Relaxed structures: Co2CSe

Films of Co2CSe with (100) faces were cut to different thicknesses. Each has the bulk's composition, and bare surfaces. Indices refer to the conventional cell of the ordered crystal (Pmn21). The in-plane lattice was held at the bulk's, and all atoms relaxed.

The (100) surface of Co2CSe (Pmn21), 4.2 Å film, relaxed in PBE (Quantum ESPRESSO):
12
Lattice="6.4562 0 0 0 5.3634 0 0 0 15.7804" pbc="T T F"
Se 5.885 2.936 6.12
Co 3.803 3.608 6.715
Co 1.377 3.956 6.721
C 3.95 5.36 7.163
Se 0.467 0.319 7.89
Co 2.555 1.088 7.89
Co 4.97 1.491 7.89
C 2.422 2.926 7.89
C 3.95 5.36 8.617
Co 3.803 3.608 9.065
Co 1.377 3.956 9.06
Se 5.885 2.936 9.66

The (100) surface of Co2CSe (Pmn21), 5.6 Å film, relaxed in PBE (Quantum ESPRESSO):
16
Lattice="6.4562 0 0 0 5.3634 0 0 0 17.1705" pbc="T T F"
Se 5.488 2.973 5.815
Co 3.636 3.687 6.949
C 3.859 0.04 7.493
Co 0.668 3.15 7.489
Se 0.576 0.179 7.623
Co 5.114 1.543 7.556
Co 2.52 1.329 7.829
C 2.412 3.189 8.282
C 4.044 0.507 8.889
Co 3.936 4.011 9.342
Se 5.88 2.861 9.548
Co 1.342 4.224 9.615
Co 5.789 0.469 9.681
C 2.598 2.721 9.677
Co 2.821 1.006 10.222
Se 0.968 0.291 11.355

The (100) surface of Co2CSe (Pmn21), 7.0 Å film, relaxed in PBE (Quantum ESPRESSO):
20
Lattice="6.4562 0 0 0 5.3634 0 0 0 18.5607" pbc="T T F"
Se 5.328 2.615 5.78
Se 0.819 0.205 7.123
Co 0.524 3.324 7.248
Co 3.94 3.467 7.396
C 3.982 5.259 7.384
C 2.255 2.922 7.52
Co 5.234 1.221 7.691
Co 2.766 1.191 7.994
C 4.131 1.412 9.28
Se 6.028 3.271 9.28
Co 2.082 3.594 9.28
Co 4.33 4.949 9.28
Co 2.766 1.191 10.567
Co 5.234 1.221 10.869
C 2.255 2.922 11.041
Co 3.94 3.467 11.165
C 3.982 5.259 11.177
Co 0.524 3.324 11.313
Se 0.819 0.205 11.438
Se 5.328 2.615 12.78

The (100) surface of Co2CSe (Pmn21), 8.3 Å film, relaxed in PBE (Quantum ESPRESSO):
24
Lattice="6.4562 0 0 0 5.3634 0 0 0 19.9509" pbc="T T F"
Se 5.129 2.318 5.839
Co 0.377 2.93 7.282
Se 0.544 5.351 7.332
Co 3.823 3.408 7.357
C 3.782 5.197 7.475
C 2.145 2.933 7.647
Co 4.981 1.158 7.893
Co 2.478 1.142 8.039
Co 1.438 3.978 9.232
Se 5.673 3.13 9.282
Co 3.944 4.786 9.353
C 3.64 1.213 9.474
C 2.816 3.894 10.477
Co 2.513 2.104 10.598
Se 0.783 0.449 10.669
Co 5.018 1.297 10.719
Co 3.978 3.823 11.912
Co 1.475 3.84 12.058
C 4.311 0.251 12.304
C 2.674 2.516 12.476
Co 2.634 0.726 12.594
Se 5.913 2.669 12.619
Co 6.079 0.248 12.669
Se 1.327 5 14.112
